Crystal record: CsVWO6 (Imma)

The starting structure is Materials Project mp-1225856.

VASP relaxed the atoms and the lattice in PBE+U, with PBE PAW potentials (O, V_pv, Cs_sv, W_sv), a 520 eV cutoff, Gaussian smearing of 0.05 eV, U = 3.25 eV on V d, U = 6.2 eV on W d and 4×4×4 k-points along the computed cell's own vectors. r2SCAN was run once at that geometry, with no U, from the same starting spins. The spins are collinear and spin–orbit coupling is left out, so no moment has an orbital part. An atom's moment is the part within a sphere round it, so the atoms' moments needn't add up to the cell's.

Computing times, on virtual CPUs of a shared Intel Xeon server
Method | k-points | Work | Runs | Total CPU time
PBE+U (VASP) | 4×4×4 | 1 cell of 18 atoms, relaxed | 3 | 51 min
r2SCAN (VASP) | 4×4×4 | 1 cell of 18 atoms, fixed geometry | 1 | 42 min
A total includes any relaxation, mostly from another method's geometry, and further runs for band edges, spin states, other properties or references, whose cells and meshes can differ.

A machine-learned potential finds that the relaxed structure, once disturbed, distorts and gains about 19 meV per atom or more. The PBE+U formation energy is against the pure elements, each relaxed by the same method but with no U on V or W. It includes the fitted corrections of Wang et al. (2021) that the Materials Project uses: −0.687 eV for each O, −1.700 eV for each V and −4.438 eV for each W. In a test on known compounds, such values lay typically 0.05 eV per atom from measured enthalpies, and over 0.18 in one case of ten. It doesn't show whether the crystal is stable against other compounds.

Net spin moment of the 18-atom cell: PBE+U gives 0.00 μB, r2SCAN gives 0.00 μB
Formation energy: PBE+U gives −2.331 eV/atom
Volume: PBE+U gives 14.98 Å³ per atom

In PBE+U the state given has no atom with a moment of 0.1 μB or more, and a gap at the computed k-points. Its spins started with sizes of 3 μB on V and 0.6 μB on W. The crystal was first relaxed from a start with parallel spins, and one other pattern of signs was then tried at that geometry. That ended with much the same moments as the first. An order that wasn't tried may lie lower. The relaxation kept the symmetry of the atoms and their starting spins. Any distortions of under 0.02 Å were then averaged out.

The crystal is orthorhombic (Imma). Its 18-atom cell in extended XYZ format, in Å:
18
Lattice="-3.5628 3.6837 5.135 3.5628 -3.6837 5.135 3.5628 3.6837 -5.135" pbc="T T T"
O 0 1.842 0.684
O 0 1.842 7.168
O 2.207 -0.507 3.861
O -2.207 4.191 3.861
O 1.356 3.177 -1.274
O 2.207 4.191 3.861
O 3.563 1.842 4.451
O 3.563 1.842 -2.033
O 1.356 4.191 1.274
O 5.769 -0.507 1.274
O 2.207 0.507 6.409
O 1.356 -0.507 1.274
V 1.781 1.842 -2.567
V 1.781 -1.842 2.567
Cs 3.563 1.842 1.198
Cs 0 1.842 3.937
W 0 0 0
W 0 3.684 0

Spin moments in μB, in the same order of atoms:
PBE+U: 0.00 0.00 0.00 0.00 0.00 0.00 0.00 0.00 0.00 0.00 0.00 0.00 0.00 0.00 0.00 0.00 0.00 0.00
r2SCAN: 0.00 0.00 0.00 0.00 0.00 0.00 0.00 0.00 0.00 0.00 0.00 0.00 0.00 0.00 0.00 0.00 0.00 0.00